Relaxed structures: Pd3AuTe8

In Pd3AuTe8, one Au atom in 4 was replaced by Cu or As. All runs used one cell of 48 atoms, in which the atoms and the lattice relaxed.

Pd3AuTe8 (C2/m), relaxed in r2SCAN:
{"group": "C2/m", "cell": {"a": 10.427, "b": 8.178, "c": 8.813, "beta": 125.69}, "sites": [["Au", "2c", 0, 0, 0.5], ["Pd", "2d", 0, 0.5, 0.5], ["Pd", "4e", 0.25, 0.25, 0], ["Te", "4i", 0.0347, 0.5, 0.8367], ["Te", "4i", 0.038, 0, 0.8612], ["Te", "8j", 0.2141, 0.253, 0.6678]]}

Pd3AuTe8 (C2/m), relaxed in PBEsol:
{"group": "C2/m", "cell": {"a": 10.105, "b": 8.141, "c": 8.661, "beta": 125.32}, "sites": [["Au", "2c", 0, 0, 0.5], ["Pd", "2d", 0, 0.5, 0.5], ["Pd", "4e", 0.25, 0.25, 0], ["Te", "4i", 0.0336, 0.5, 0.8368], ["Te", "4i", 0.0345, 0, 0.8491], ["Te", "8j", 0.2203, 0.2566, 0.6693]]}

Pd3AuTe8 (C2/m), relaxed in HSE06:
{"group": "C2/m", "cell": {"a": 10.273, "b": 8.162, "c": 8.8, "beta": 125.51}, "sites": [["Au", "2d", 0, 0.5, 0.5], ["Pd", "2c", 0, 0, 0.5], ["Pd", "4e", 0.25, 0.25, 0], ["Te", "4i", 0.0314, 0, 0.8316], ["Te", "4i", 0.0404, 0.5, 0.8688], ["Te", "8j", 0.2135, 0.2493, 0.67]]}

Pd3AuTe8 (C2/m), relaxed in HISS:
{"group": "C2/m", "cell": {"a": 10.337, "b": 8.138, "c": 8.828, "beta": 125.64}, "sites": [["Au", "2c", 0, 0, 0.5], ["Pd", "2d", 0, 0.5, 0.5], ["Pd", "4e", 0.25, 0.25, 0], ["Te", "4i", 0.0313, 0.5, 0.8309], ["Te", "4i", 0.0423, 0, 0.8741], ["Te", "8j", 0.2106, 0.249, 0.6703]]}

Cu substituting for Au in Pd3AuTe8 (C2/m), 1 in 4, relaxed in r2SCAN:
{"group": "C2/m", "cell": {"a": 17.595, "b": 16.31, "c": 10.439, "beta": 125.83}, "sites": [["Au", "2c", 0, 0, 0.5], ["Au", "4g", 0, 0.2493, 0], ["Cu", "2d", 0, 0.5, 0.5], ["Pd", "2a", 0, 0, 0], ["Pd", "2b", 0, 0.5, 0], ["Pd", "4h", 0, 0.2514, 0.5], ["Pd", "8j", 0.2484, 0.3756, 0.7492], ["Pd", "8j", 0.2497, 0.1252, 0.7502], ["Te", "4i", 0.1675, 0.5, 0.0329], ["Te", "4i", 0.1683, 0, 0.0344], ["Te", "4i", 0.1747, 0.5, 0.5361], ["Te", "4i", 0.1813, 0, 0.5387], ["Te", "8j", 0.0803, 0.3788, 0.7072], ["Te", "8j", 0.0837, 0.1268, 0.7139], ["Te", "8j", 0.0841, 0.3758, 0.2141], ["Te", "8j", 0.085, 0.1232, 0.215], ["Te", "8j", 0.167, 0.2504, 0.5346], ["Te", "8j", 0.1817, 0.2495, 0.0385]]}

Cu substituting for Au in Pd3AuTe8 (C2/m), 1 in 4, relaxed in PBEsol:
{"group": "C2/m", "cell": {"a": 17.281, "b": 16.223, "c": 10.119, "beta": 125.43}, "sites": [["Au", "2c", 0, 0, 0.5], ["Au", "4g", 0, 0.2496, 0], ["Cu", "2d", 0, 0.5, 0.5], ["Pd", "2a", 0, 0, 0], ["Pd", "2b", 0, 0.5, 0], ["Pd", "4h", 0, 0.2516, 0.5], ["Pd", "8j", 0.2489, 0.3756, 0.7494], ["Pd", "8j", 0.2498, 0.1252, 0.75], ["Te", "4i", 0.1681, 0.5, 0.532], ["Te", "4i", 0.1685, 0.5, 0.0331], ["Te", "4i", 0.1687, 0, 0.0334], ["Te", "4i", 0.1751, 0, 0.5343], ["Te", "8j", 0.0814, 0.3771, 0.7136], ["Te", "8j", 0.0843, 0.129, 0.7198], ["Te", "8j", 0.0846, 0.378, 0.2205], ["Te", "8j", 0.0854, 0.1214, 0.2211], ["Te", "8j", 0.168, 0.2504, 0.534], ["Te", "8j", 0.1749, 0.2496, 0.0341]]}

Cu substituting for Au in Pd3AuTe8 (C2/m), 1 in 4, relaxed in HSE06:
{"group": "C2/m", "cell": {"a": 17.57, "b": 16.283, "c": 10.272, "beta": 125.61}, "sites": [["Au", "2c", 0, 0, 0.5], ["Au", "4g", 0, 0.2493, 0], ["Cu", "2d", 0, 0.5, 0.5], ["Pd", "2a", 0, 0, 0], ["Pd", "2b", 0, 0.5, 0], ["Pd", "4h", 0, 0.251, 0.5], ["Pd", "8j", 0.2488, 0.3755, 0.7498], ["Pd", "8j", 0.2499, 0.3749, 0.2496], ["Te", "4i", 0.1639, 0.5, 0.0281], ["Te", "4i", 0.1651, 0, 0.0307], ["Te", "4i", 0.179, 0.5, 0.539], ["Te", "4i", 0.1869, 0, 0.5418], ["Te", "8j", 0.0821, 0.3788, 0.7086], ["Te", "8j", 0.085, 0.3746, 0.2138], ["Te", "8j", 0.0851, 0.1253, 0.7134], ["Te", "8j", 0.086, 0.1244, 0.2147], ["Te", "8j", 0.1643, 0.2506, 0.5315], ["Te", "8j", 0.1846, 0.2498, 0.0403]]}

Cu substituting for Au in Pd3AuTe8 (C2/m), 1 in 4, relaxed in HISS:
{"group": "C2/m", "cell": {"a": 17.758, "b": 16.316, "c": 10.18, "beta": 124.59}, "sites": [["Au", "2c", 0, 0, 0.5], ["Au", "4g", 0, 0.2478, 0], ["Cu", "2d", 0, 0.5, 0.5], ["Pd", "2a", 0, 0, 0], ["Pd", "2b", 0, 0.5, 0], ["Pd", "4h", 0, 0.2517, 0.5], ["Pd", "8j", 0.2498, 0.3761, 0.7503], ["Pd", "8j", 0.2498, 0.3741, 0.2506], ["Te", "4i", 0.1443, 0.5, 0.9871], ["Te", "4i", 0.1541, 0, 0.0103], ["Te", "4i", 0.1864, 0.5, 0.5484], ["Te", "4i", 0.1958, 0, 0.5531], ["Te", "8j", 0.088, 0.3834, 0.7136], ["Te", "8j", 0.0883, 0.1264, 0.211], ["Te", "8j", 0.0905, 0.121, 0.7121], ["Te", "8j", 0.0913, 0.3672, 0.2188], ["Te", "8j", 0.1493, 0.2588, 0.5022], ["Te", "8j", 0.1915, 0.2504, 0.0504]]}

As substituting for Au in Pd3AuTe8 (C2/m), 1 in 4, relaxed in r2SCAN:
{"group": "C2/m", "cell": {"a": 17.622, "b": 16.361, "c": 10.483, "beta": 126.18}, "sites": [["As", "2d", 0, 0.5, 0.5], ["Au", "2c", 0, 0, 0.5], ["Au", "4g", 0, 0.2491, 0], ["Pd", "2a", 0, 0, 0], ["Pd", "2b", 0, 0.5, 0], ["Pd", "4h", 0, 0.2515, 0.5], ["Pd", "8j", 0.2476, 0.3762, 0.7489], ["Pd", "8j", 0.2487, 0.1256, 0.7496], ["Te", "4i", 0.1695, 0, 0.0347], ["Te", "4i", 0.1707, 0.5, 0.038], ["Te", "4i", 0.1728, 0, 0.5357], ["Te", "4i", 0.174, 0.5, 0.5316], ["Te", "8j", 0.0842, 0.1293, 0.7173], ["Te", "8j", 0.085, 0.3774, 0.2139], ["Te", "8j", 0.0855, 0.3705, 0.7253], ["Te", "8j", 0.0866, 0.1217, 0.2162], ["Te", "8j", 0.1681, 0.2507, 0.5379], ["Te", "8j", 0.1771, 0.2482, 0.0361]]}

As substituting for Au in Pd3AuTe8 (C2/m), 1 in 4, relaxed in PBEsol:
{"group": "C2/m", "cell": {"a": 17.356, "b": 16.26, "c": 10.168, "beta": 125.67}, "sites": [["As", "2d", 0, 0.5, 0.5], ["Au", "2c", 0, 0, 0.5], ["Au", "4g", 0, 0.2488, 0], ["Pd", "2a", 0, 0, 0], ["Pd", "2b", 0, 0.5, 0], ["Pd", "4h", 0, 0.2514, 0.5], ["Pd", "8j", 0.2479, 0.3764, 0.7478], ["Pd", "8j", 0.2491, 0.1255, 0.7496], ["Te", "4i", 0.1679, 0, 0.0324], ["Te", "4i", 0.1689, 0.5, 0.0348], ["Te", "4i", 0.1704, 0, 0.534], ["Te", "4i", 0.1731, 0.5, 0.5294], ["Te", "8j", 0.0849, 0.13, 0.7221], ["Te", "8j", 0.0857, 0.3782, 0.2195], ["Te", "8j", 0.0863, 0.37, 0.7285], ["Te", "8j", 0.0871, 0.1207, 0.2224], ["Te", "8j", 0.1676, 0.2504, 0.5338], ["Te", "8j", 0.1738, 0.248, 0.036]]}

As substituting for Au in Pd3AuTe8 (C2/m), 1 in 4, relaxed in HISS:
{"group": "C2/m", "cell": {"a": 17.678, "b": 16.214, "c": 10.445, "beta": 125.52}, "sites": [["As", "2d", 0, 0.5, 0.5], ["Au", "2c", 0, 0, 0.5], ["Au", "4g", 0, 0.2485, 0], ["Pd", "2a", 0, 0, 0], ["Pd", "2b", 0, 0.5, 0], ["Pd", "4h", 0, 0.2518, 0.5], ["Pd", "8j", 0.2438, 0.3758, 0.7495], ["Pd", "8j", 0.2459, 0.1255, 0.7474], ["Te", "4i", 0.1756, 0.5, 0.5319], ["Te", "4i", 0.1837, 0, 0.5371], ["Te", "4i", 0.1854, 0, 0.0366], ["Te", "4i", 0.1867, 0.5, 0.0432], ["Te", "8j", 0.0819, 0.1284, 0.7067], ["Te", "8j", 0.0832, 0.3708, 0.7209], ["Te", "8j", 0.085, 0.3771, 0.2018], ["Te", "8j", 0.0877, 0.1209, 0.2054], ["Te", "8j", 0.1691, 0.2513, 0.5426], ["Te", "8j", 0.1869, 0.2489, 0.0419]]}
